Relaxed structures: NpH2

Films of NpH2 with (111) faces were cut to different thicknesses. Each has the bulk's composition, and bare surfaces. The in-plane lattice was held at the bulk's, and all atoms relaxed.

NpH2 (Fm-3m), spin-polarized, not the ground state, relaxed in PBEsol:
{"group": "Fm-3m", "cell": {"a": 5.144}, "sites": [["H", "8c", 0.25, 0.25, 0.25], ["Np", "4a", 0, 0, 0]]}

NpH2 (Fm-3m), spin-polarized, not the ground state, relaxed in r2SCAN:
{"group": "Fm-3m", "cell": {"a": 5.253}, "sites": [["H", "8c", 0.25, 0.25, 0.25], ["Np", "4a", 0, 0, 0]]}

The (111) surface of NpH2 (Fm-3m), 5.9 Å film, spin-polarized, not the ground state, relaxed in PBEsol:
6
Lattice="3.6376 0 0 -1.8188 3.1502 0 0 0 17.4329" pbc="T T F"
H 0 0 6.362
Np 0 2.1 7.282
H 1.819 1.05 7.989
H 0 2.1 9.444
Np 1.819 1.05 10.151
H 0 0 11.071

The (111) surface of NpH2 (Fm-3m), 5.9 Å film, spin-polarized, not the ground state, relaxed in r2SCAN:
6
Lattice="3.7144 0 0 -1.8572 3.2167 0 0 0 17.4329" pbc="T T F"
H 0 0 6.332
Np 0 2.144 7.233
H 1.857 1.072 7.985
H 0 2.144 9.447
Np 1.857 1.072 10.2
H 0 0 11.101

The (111) surface of NpH2 (Fm-3m), 8.9 Å film, spin-polarized, not the ground state, relaxed in PBEsol:
9
Lattice="3.6376 0 0 -1.8188 3.1502 0 0 0 20.3882" pbc="T T F"
H 0 0 6.358
Np 0 2.1 7.272
H 1.819 1.05 7.989
H 0 2.1 9.452
Np 1.819 1.05 10.194
H 0 0 10.936
H 1.819 1.05 12.399
Np 0 0 13.117
H 0 2.1 14.031

The (111) surface of NpH2 (Fm-3m), 8.9 Å film, spin-polarized, not the ground state, relaxed in r2SCAN:
9
Lattice="3.7144 0 0 -1.8572 3.2167 0 0 0 20.3882" pbc="T T F"
H 0 0 6.254
Np 0 2.144 7.185
H 1.857 1.072 7.902
H 0 2.144 9.41
Np 1.857 1.072 10.194
H 0 0 10.978
H 1.857 1.072 12.486
Np 0 0 13.203
H 0 2.144 14.134

The (111) surface of NpH2 (Fm-3m), 11.8 Å film, spin-polarized, not the ground state, relaxed in PBEsol:
12
Lattice="3.6376 0 0 -1.8188 3.1502 0 0 0 23.3434" pbc="T T F"
H 0 0 6.349
Np 0 2.1 7.271
H 1.819 1.05 7.975
H 0 2.1 9.45
Np 1.819 1.05 10.179
H 0 0 10.93
H 1.819 1.05 12.414
Np 0 0 13.164
H 0 2.1 13.894
H 0 0 15.369
Np 0 2.1 16.072
H 1.819 1.05 16.994

The (111) surface of NpH2 (Fm-3m), 11.8 Å film, spin-polarized, not the ground state, relaxed in r2SCAN:
12
Lattice="3.7144 0 0 -1.8572 3.2167 0 0 0 23.3434" pbc="T T F"
H 0 0 6.22
Np 0 2.144 7.15
H 1.857 1.072 7.861
H 0 2.144 9.382
Np 1.857 1.072 10.152
H 0 0 10.924
H 1.857 1.072 12.419
Np 0 0 13.192
H 0 2.144 13.961
H 0 0 15.482
Np 0 2.144 16.193
H 1.857 1.072 17.123

The (111) surface of NpH2 (Fm-3m), 14.8 Å film, spin-polarized, not the ground state, relaxed in PBEsol:
15
Lattice="3.6376 0 0 -1.8188 3.1502 0 0 0 26.2987" pbc="T T F"
H 0 0 6.34
Np 0 2.1 7.258
H 1.819 1.05 7.971
H 0 2.1 9.438
Np 1.819 1.05 10.175
H 0 0 10.92
H 1.819 1.05 12.406
Np 0 0 13.149
H 0 2.1 13.893
H 0 0 15.378
Np 0 2.1 16.124
H 1.819 1.05 16.861
H 0 2.1 18.328
Np 1.819 1.05 19.04
H 0 0 19.959
